Relaxed structures: TaMo3Se6Te2

The amount of In in TaMo3Se6Te2 was varied, by putting it in place of one Mo atom (site 2 of 2) in cells of 36 and 24 atoms. In each cell the atoms and the lattice relaxed.

In substituting for Mo (site 2 of 2) in TaMo3Se6Te2 (P-6m2), 11.1% In, relaxed in r2SCAN+rVV10:
{"group": "P-62m", "cell": {"a": 5.944, "c": 26.622}, "sites": [["In", "1b", 0, 0, 0.5], ["Mo", "2d", "1/3", "2/3", 0.5], ["Mo", "6i", 0, 0.3333, 0.2576], ["Se", "2e", 0, 0, 0.197], ["Se", "2e", 0, 0, 0.3187], ["Se", "4h", "1/3", "2/3", 0.197], ["Se", "4h", "1/3", "2/3", 0.3183], ["Se", "6i", 0, 0.3666, 0.4366], ["Ta", "1a", 0, 0, 0], ["Ta", "2c", "1/3", "2/3", 0], ["Te", "6i", 0, 0.3333, 0.0723]]}

In substituting for Mo (site 2 of 2) in TaMo3Se6Te2 (P-6m2), 11.1% In, relaxed in rVV10:
{"group": "P-62m", "cell": {"a": 6.034, "c": 26.725}, "sites": [["In", "1b", 0, 0, 0.5], ["Mo", "2d", "1/3", "2/3", 0.5], ["Mo", "6i", 0, 0.3332, 0.258], ["Se", "2e", 0, 0, 0.1966], ["Se", "2e", 0, 0, 0.32], ["Se", "4h", "1/3", "2/3", 0.1965], ["Se", "4h", "1/3", "2/3", 0.3195], ["Se", "6i", 0, 0.3686, 0.4355], ["Ta", "1a", 0, 0, 0], ["Ta", "2c", "1/3", "2/3", 0], ["Te", "6i", 0, 0.3333, 0.0734]]}

In substituting for Mo (site 2 of 2) in TaMo3Se6Te2 (P-6m2), 16.7% In, relaxed in r2SCAN+rVV10:
{"group": "P-6m2", "cell": {"a": 3.426, "c": 53.61}, "sites": [["In", "1a", 0, 0, 0], ["Mo", "1b", 0, 0, 0.5], ["Mo", "2h", "1/3", "2/3", 0.1237], ["Mo", "2h", "1/3", "2/3", 0.38], ["Se", "2g", 0, 0, 0.0934], ["Se", "2g", 0, 0, 0.1538], ["Se", "2g", 0, 0, 0.3498], ["Se", "2g", 0, 0, 0.4101], ["Se", "2h", "1/3", "2/3", 0.0342], ["Se", "2h", "1/3", "2/3", 0.4698], ["Ta", "2g", 0, 0, 0.2515], ["Te", "2h", "1/3", "2/3", 0.2156], ["Te", "2h", "1/3", "2/3", 0.2875]]}

In substituting for Mo (site 2 of 2) in TaMo3Se6Te2 (P-6m2), 16.7% In, relaxed in rVV10:
{"group": "P-6m2", "cell": {"a": 3.477, "c": 53.799}, "sites": [["In", "1a", 0, 0, 0], ["Mo", "1b", 0, 0, 0.5], ["Mo", "2h", "1/3", "2/3", 0.1232], ["Mo", "2h", "1/3", "2/3", 0.3801], ["Se", "2g", 0, 0, 0.0925], ["Se", "2g", 0, 0, 0.1538], ["Se", "2g", 0, 0, 0.3494], ["Se", "2g", 0, 0, 0.4107], ["Se", "2h", "1/3", "2/3", 0.035], ["Se", "2h", "1/3", "2/3", 0.4694], ["Ta", "2g", 0, 0, 0.2514], ["Te", "2h", "1/3", "2/3", 0.2149], ["Te", "2h", "1/3", "2/3", 0.288]]}
